Tetragonal La5Co4HgGa15 from first principles

The starting structure is that of La5AuCu4Al15 (I4mm), with Cu replaced by Co, Au replaced by Hg, and Al replaced by Ga.

VASP relaxed the atoms and the lattice in PBE, with PBE PAW potentials (Co, Ga_d, La, Hg), a 520 eV cutoff, Gaussian smearing of 0.1 eV and 6×6×6 k-points along the computed cell's own vectors. The spins are collinear and spin–orbit coupling is left out, so no moment has an orbital part. An atom's moment is the part within a sphere round it, so the atoms' moments needn't add up to the cell's.

Computing times, on virtual CPUs of a shared server
Method | k-points | Work | Runs | Total CPU time
PBE (VASP) | 6×6×6 | 1 cell of 25 atoms, relaxed | 4 | 30 h
A total includes any relaxation, mostly from another method's geometry, and further runs for band edges, spin states, other properties or references, whose cells and meshes can differ.

The PBE formation energy is against the pure elements, each relaxed by the same method, and has no fitted corrections. In a test on known compounds, such values lay typically 0.05 eV per atom from measured enthalpies, and over 0.18 in one case of ten. It doesn't show whether the crystal is stable against other compounds.

The crystal is tetragonal, I4mm (No. 107), with a = 4.340 Å, c = 52.520 Å. These and the sites are of the conventional cell, and the computed one has 25 atoms.

Element | Site | Position | Spin moment in PBE (μB)
Co | 2a | 0, 0, 0.4691 | 0.00
Co | 2a | 0, 0, 0.8716 | 0.00
Co | 2a | 0, 0, 0.2746 | 0.00
Co | 2a | 0, 0, 0.6770 | 0.00
Ga | 4b | 0, 1/2, 0.4487 | 0.00
Ga | 4b | 0, 1/2, 0.3516 | 0.00
Ga | 4b | 0, 1/2, 0.2541 | 0.00
Ga | 4b | 0, 1/2, 0.1568 | 0.00
Ga | 4b | 0, 1/2, 0.0453 | 0.00
Ga | 2a | 0, 0, 0.9161 | 0.00
Ga | 2a | 0, 0, 0.3190 | 0.00
Ga | 2a | 0, 0, 0.7217 | 0.00
Ga | 2a | 0, 0, 0.1267 | 0.00
Ga | 2a | 0, 0, 0.5136 | 0.00
La | 2a | 0, 0, 0.9957 | 0.00
La | 2a | 0, 0, 0.3990 | 0.00
La | 2a | 0, 0, 0.8012 | 0.00
La | 2a | 0, 0, 0.2041 | 0.00
La | 2a | 0, 0, 0.6071 | 0.00
Hg | 2a | 0, 0, 0.0768 | 0.00

Net spin moment of the 25-atom cell: PBE gives 0.00 μB
Formation energy: PBE gives −0.494 eV/atom
Volume: PBE gives 19.79 Å³ per atom

In PBE the state given has no atom with a moment of 0.1 μB or more, and no gap or one of under 0.1 eV. Its spins started with sizes of 2.5 μB on Co. The crystal was first relaxed from a start with parallel spins, and two other patterns of signs were then tried at that geometry. Both ended with much the same moments as the first. An order that wasn't tried may lie lower. The relaxation kept the symmetry of the atoms and their starting spins. Any distortions of under 0.02 Å were then averaged out.